Computed properties of La4PTe3 (Pm-3m)

This crystal was built from LaTe (Fm-3m) by replacing 25% of the Te by P in an ordered pattern.

We optimised the atoms and lattice with plane-wave PBEsol in VASP, keeping the symmetry. For comparison we relaxed it with the machine-learned potential PET-OMAD-S and LDA (Quantum ESPRESSO).

Computing times, on virtual CPUs of a shared Intel Xeon server
Method | k-points | One run
PBEsol (VASP) | 6×6×6 | not given
LDA (Quantum ESPRESSO) | 6×6×6 | 1.9 min on 4 CPUs
PET-OMAD-S | n/a | under 1 s on 1 CPU
One run is the wall time to compute the 8-atom cell from scratch, at fixed geometry with those k-points, plus any analysis of its bands, orbitals and charges, which differs between methods.

The formation energy's elemental references include orthorhombic P. The thermal expansion is from quasi-harmonic theory to first order, for the perfect crystal. Against 85 measured crystals, PBEsol's mean coefficient was typically 8% off in insulators and 12% in metals, mostly too low, and one time in ten a quarter off or more. The phonons were computed in supercells, with k-meshes of their own and a smearing of 0.3 eV. The heat capacity is that of harmonic phonons and any free electrons at the static lattice, with the work of expansion. Against 97 measured crystals, PBEsol's heat capacity was typically 1.5% off, and one time in ten 5% or more.

The crystal is cubic (Pm-3m). Its primitive cell in extended XYZ format, in Å:
8
Lattice="0 0 -6.2956 -6.2956 0 0 0 6.2956 0" pbc="T T T"
P -3.148 3.148 -3.148
Te 0 0 -3.148
Te -3.148 0 0
Te 0 3.148 0
La 0 0 0
La -3.148 3.148 0
La 0 3.148 -3.148
La -3.148 0 -3.148

Property | PBEsol | PET-OMAD-S | LDA
Formation energy (eV/atom) | −1.550 | −1.398 | −1.563
Volume per atom (Å³) | 31.19 | 31.15 | 30.56
Mean linear thermal expansion coefficient at 300 K (10⁻⁶/K) | 12.1 | n/a | n/a
Heat capacity at constant pressure at 300 K (J/(K·mol of atoms)) | 25.1 | n/a | n/a

It has no band gap in PBEsol.

At 0 K, PBEsol finds no imaginary vibration at the zone centre, though PET-OMAD-S finds it unstable, with imaginary vibration in a supercell of 64 atoms (down to 33i cm⁻¹).